Computed properties of Mg3Hf5ZrIn3 (P-1)

This crystal was built from MgZr2In (P4/mmm) by replacing 83.3% of the Zr by Hf in an ordered pattern.

Structure relaxed by r2SCAN in our DFT code. Also run on that structure: vdW-DF3-opt1 (Quantum ESPRESSO). Relaxed separately: PBEsol (our DFT code) and the machine-learned potential PET-OMAD-S.

Computing times, on virtual CPUs of a shared AMD EPYC server
Method | k-points | One run
r2SCAN (our DFT code) | 7×7×5 | 5.6 min on 2 CPUs
PBEsol (our DFT code) | 7×7×5 | 4 min on 2 CPUs
vdW-DF3-opt1 (Quantum ESPRESSO) | 7×7×5 | not given
PET-OMAD-S | n/a | under 1 s on 1 CPU
One run is the wall time to compute the 12-atom cell from scratch, at fixed geometry with those k-points, plus any analysis of its bands, orbitals and charges, which differs between methods.

vdW-DF3-opt1 is a nonlocal van der Waals functional of the third generation, whose exchange and kernel were fitted together to molecular dimers. The density of states is a broadened average over interpolated bands, and can be 20% or more from the value at the Fermi level itself.

Property | Method and value
Formation energy (eV/atom) | r2SCAN gives −0.125, PBEsol gives −0.107, PET-OMAD-S gives −0.111
Volume per atom (Å³) | r2SCAN gives 21.32, PBEsol gives 20.75, PET-OMAD-S gives 20.76
Bulk modulus (GPa) | PET-OMAD-S gives 82
Density of states within 0.4 eV of E_F (states/eV per atom) | r2SCAN gives 0.77, PBEsol gives 0.82, vdW-DF3-opt1 gives 0.84

It has no band gap in r2SCAN, and the states at the Fermi level are mainly Hf d.

At 0 K, r2SCAN finds no imaginary vibration at the zone centre.

data_Mg3Hf5ZrIn3
_symmetry_space_group_name_H-M 'P-1'
_symmetry_Int_Tables_number 2
_cell_length_a 6.194
_cell_length_b 6.246
_cell_length_c 7.616
_cell_angle_alpha 88.86
_cell_angle_beta 89.96
_cell_angle_gamma 60.31
loop_
_atom_site_label
_atom_site_fract_x
_atom_site_fract_y
_atom_site_fract_z
Mg1 0.1665 0.1656 0.3343
Mg2 0.5 0.5 0
Hf1 0.1667 0.6654 0.3316
Zr1 0.5 0 0
Hf2 0.3328 0.3352 0.6654
Hf3 0 0 0
In1 0 0.5 0
In2 0.6678 0.166 0.3345